Triclinic C12H4P2Se2 from first principles

This crystal was built from C12H4N2S2 (P-1) by replacing S by Se, then replacing N by P.

Method
The geometry is from r2SCAN+D3(BJ) (our DFT code, 500 eV cutoff) under symmetry constraints. Single-point runs followed with the hybrid HSE06+D3(BJ) (our DFT code).

Computing times, on virtual CPUs of a shared AMD EPYC server
Method | k-points | One run
r2SCAN+D3(BJ) (our DFT code) | 8×4×2 | 3 min on 2 CPUs
r2SCAN+D3(BJ) (VASP) | 8×4×2 | not given
r2SCAN+rVV10 (our DFT code) | 8×4×2 | 87 s on 2 CPUs
SCAN0 (VASP) | 5×2×1 | not given
HSE06+D3(BJ) (our DFT code) | 8×4×2 | 2.8 min on 8 CPUs
One run is the wall time to compute the 40-atom cell from scratch, at fixed geometry with those k-points, plus any analysis of its bands, orbitals and charges, which differs between methods.

An atom moved by 1.1 Å as the cell relaxed, so its bonds may not be those that it was built with. The formation energy's elemental references include diamond-cubic C and orthorhombic P.

Structure
Triclinic, P-1 (No. 2), with a = 3.936 Å, b = 8.469 Å, c = 17.451 Å, α = 88.2°, β = 85.2°, γ = 84.7°
H 2i (0.334, 0.159, 0.5182), 2i (0.832, 0.031, 0.5838), 2i (0.398, 0.161, 0.0730), 2i (0.662, 0.428, 0.0379)
C 2i (0.351, 0.179, 0.4568), 2i (0.267, 0.082, 0.4018), 2i (0.322, 0.143, 0.3255), 2i (0.452, 0.291, 0.3198), 2i (0.506, 0.336, 0.2400), 2i (0.408, 0.215, 0.1956), 2i (0.457, 0.243, 0.1151), 2i (0.591, 0.383, 0.0949), 2i (0.286, 0.091, 0.2477), 2i (0.156, 0.952, 0.2283), 2i (0.051, 0.838, 0.2833), 2i (0.112, 0.910, 0.1526)
P 2i (0.064, 0.298, 0.6613), 2i (0.046, 0.849, 0.0725)
Se 2i (0.514, 0.366, 0.4150), 2i (0.669, 0.499, 0.1802)

Properties
Band gap (eV): r2SCAN+D3(BJ) gives 0.67, HSE06+D3(BJ) gives 1.19
Formation energy (eV/atom): r2SCAN+D3(BJ) gives 0.385
Volume per atom (Å³): r2SCAN+D3(BJ) gives 14.42

In r2SCAN+D3(BJ) the gap is indirect; the valence edge is mainly C p; the conduction edge is mainly C p. SCAN0 typically makes a semiconductor's gap 0.7 eV too wide. The hybrid SCAN0 in the program VASP disagrees on the band gap, giving 1.96 eV.

Stability
In r2SCAN+D3(BJ) it is unstable against its elements.